Magnetic moments of RbB2VO6 (Pmn21)

The starting structure is that of CsB2TaO6 (Pmn21), with Ta replaced by V, and Cs replaced by Rb.

VASP relaxed the atoms and the lattice in PBE+U, with PBE PAW potentials (B, O, V_pv, Rb_sv), a 520 eV cutoff, Gaussian smearing of 0.05 eV, U = 3.25 eV on V d and 3×5×3 k-points along the computed cell's own vectors. r2SCAN was run once at that geometry, with no U, from the same starting spins. The spins are collinear and spin–orbit coupling is left out, so no moment has an orbital part. An atom's moment is the part within a sphere round it, so the atoms' moments needn't add up to the cell's.

Computing times, on virtual CPUs of a shared Intel Xeon server
Method | k-points | Work | Runs | Total CPU time
PBE+U (VASP) | 3×5×3 | 1 cell of 20 atoms, relaxed | 5 | 32 min
r2SCAN (VASP) | 3×5×3 | 1 cell of 20 atoms, fixed geometry | 1 | 18 min
A total includes any relaxation, mostly from another method's geometry, and further runs for band edges, spin states, other properties or references, whose cells and meshes can differ.

A machine-learned potential finds that the relaxed structure, once disturbed, distorts and gains about 8 meV per atom or more. The PBE+U formation energy is against the pure elements, each relaxed by the same method but with no U on V. It includes the fitted corrections of Wang et al. (2021) that the Materials Project uses: −0.687 eV for each O and −1.700 eV for each V. In a test on known compounds, such values lay typically 0.05 eV per atom from measured enthalpies, and over 0.18 in one case of ten. It doesn't show whether the crystal is stable against other compounds.

Property | Method and value
Net spin moment of the 20-atom cell | PBE+U gives 0.00 μB, r2SCAN gives 0.00 μB
Formation energy | PBE+U gives −2.616 eV/atom
Volume | PBE+U gives 14.44 Å³ per atom

In PBE+U the state given has no atom with a moment of 0.1 μB or more, and a gap at the computed k-points. Its spins started with sizes of 3 μB on V. The crystal was first relaxed from a start with parallel spins, and one other pattern of signs was then tried at that geometry. That ended with much the same moments as the first. An order that wasn't tried may lie lower. The relaxation kept the symmetry of the atoms and their starting spins. Any distortions of under 0.02 Å were then averaged out.

The crystal is orthorhombic, Pmn21 (No. 31), with a = 7.361 Å, b = 4.327 Å, c = 9.066 Å. These and the sites are of the conventional cell, and the computed one has 20 atoms.

Element | Site | Position | Spin moment in PBE+U (μB) | Spin moment in r2SCAN (μB)
B | 4b | 0.3330, 0.0183, 0.4366 | 0.00 | 0.00
O | 4b | 0.1799, 0.1154, 0.3667 | 0.00 | 0.00
O | 4b | 0.1778, 0.0977, 0.0764 | 0.00 | 0.00
O | 2a | 0, 0.5668, 0.2210 | 0.00 | 0.00
O | 2a | 0, 0.9515, 0.8624 | 0.00 | 0.00
V | 2a | 0, 0.1893, 0.2246 | 0.00 | 0.00
Rb | 2a | 0, 0.4865, 0.6157 | 0.00 | 0.00